Relaxed structures: La2ZnIrO6

Hydrostatic pressure was applied to La2ZnIrO6. The atoms and the lattice relaxed at each pressure.

La2ZnIrO6 (P21/c), spin-polarized, relaxed in r2SCAN (VASP):
{"group": "P2_1/c", "cell": {"a": 5.586, "b": 5.749, "c": 9.636, "beta": 125.1}, "sites": [["Ir", "2d", 0.5, 0, 0.5], ["La", "4e", 0.2337, 0.5549, 0.2485], ["O", "4e", 0.152, 0.7041, 0.9506], ["O", "4e", 0.2592, 0.2114, 0.9531], ["O", "4e", 0.3448, 0.5214, 0.7536], ["Zn", "2a", 0, 0, 0]]}

La2ZnIrO6 (P21/c), spin-polarized, relaxed in PBEsol (VASP):
{"group": "P2_1/c", "cell": {"a": 5.505, "b": 5.751, "c": 9.593, "beta": 125.01}, "sites": [["Ir", "2d", 0.5, 0, 0.5], ["La", "4e", 0.2648, 0.5604, 0.2494], ["O", "4e", 0.1604, 0.5235, 0.7525], ["O", "4e", 0.2502, 0.1987, 0.5478], ["O", "4e", 0.3583, 0.7077, 0.5497], ["Zn", "2a", 0, 0, 0]]}

La2ZnIrO6 (P21/c), at 2.5 GPa, spin-polarized, relaxed in r2SCAN (VASP):
{"group": "P2_1/c", "cell": {"a": 5.566, "b": 5.707, "c": 9.599, "beta": 125.09}, "sites": [["Ir", "2d", 0.5, 0, 0.5], ["La", "4e", 0.2345, 0.5536, 0.2486], ["O", "4e", 0.1524, 0.7047, 0.951], ["O", "4e", 0.2587, 0.2111, 0.9538], ["O", "4e", 0.3434, 0.5193, 0.7532], ["Zn", "2a", 0, 0, 0]]}

La2ZnIrO6 (P21/c), at 2.5 GPa, spin-polarized, relaxed in PBEsol (VASP):
{"group": "P2_1/c", "cell": {"a": 5.483, "b": 5.712, "c": 9.555, "beta": 124.97}, "sites": [["Ir", "2d", 0.5, 0, 0.5], ["La", "4e", 0.2344, 0.5595, 0.2493], ["O", "4e", 0.1546, 0.6994, 0.9526], ["O", "4e", 0.2588, 0.2071, 0.951], ["O", "4e", 0.3431, 0.5213, 0.7521], ["Zn", "2a", 0, 0, 0]]}

La2ZnIrO6 (P21/c), at 5 GPa, spin-polarized, relaxed in r2SCAN (VASP):
{"group": "P2_1/c", "cell": {"a": 5.553, "b": 5.667, "c": 9.568, "beta": 125.15}, "sites": [["Ir", "2d", 0.5, 0, 0.5], ["La", "4e", 0.2354, 0.5525, 0.2488], ["O", "4e", 0.1532, 0.705, 0.9516], ["O", "4e", 0.2576, 0.2107, 0.9543], ["O", "4e", 0.3424, 0.517, 0.7528], ["Zn", "2a", 0, 0, 0]]}

La2ZnIrO6 (P21/c), at 5 GPa, spin-polarized, relaxed in PBEsol (VASP):
{"group": "P2_1/c", "cell": {"a": 5.467, "b": 5.668, "c": 9.524, "beta": 124.93}, "sites": [["Ir", "2d", 0.5, 0, 0.5], ["La", "4e", 0.2353, 0.5582, 0.2494], ["O", "4e", 0.1551, 0.6999, 0.953], ["O", "4e", 0.2582, 0.2067, 0.9517], ["O", "4e", 0.3416, 0.5189, 0.7517], ["Zn", "2a", 0, 0, 0]]}

La2ZnIrO6 (P21/c), at 7.5 GPa, spin-polarized, relaxed in r2SCAN (VASP):
{"group": "P2_1/c", "cell": {"a": 5.543, "b": 5.625, "c": 9.542, "beta": 125.22}, "sites": [["Ir", "2d", 0.5, 0, 0.5], ["La", "4e", 0.2363, 0.5512, 0.249], ["O", "4e", 0.154, 0.7054, 0.9522], ["O", "4e", 0.2564, 0.2106, 0.9548], ["O", "4e", 0.3416, 0.5146, 0.7525], ["Zn", "2a", 0, 0, 0]]}

La2ZnIrO6 (P21/c), at 7.5 GPa, spin-polarized, relaxed in PBEsol (VASP):
{"group": "P2_1/c", "cell": {"a": 5.452, "b": 5.626, "c": 9.492, "beta": 124.89}, "sites": [["Ir", "2d", 0.5, 0, 0.5], ["La", "4e", 0.236, 0.557, 0.2494], ["O", "4e", 0.1554, 0.7005, 0.9534], ["O", "4e", 0.2576, 0.2063, 0.9523], ["O", "4e", 0.3401, 0.5164, 0.7514], ["Zn", "2a", 0, 0, 0]]}
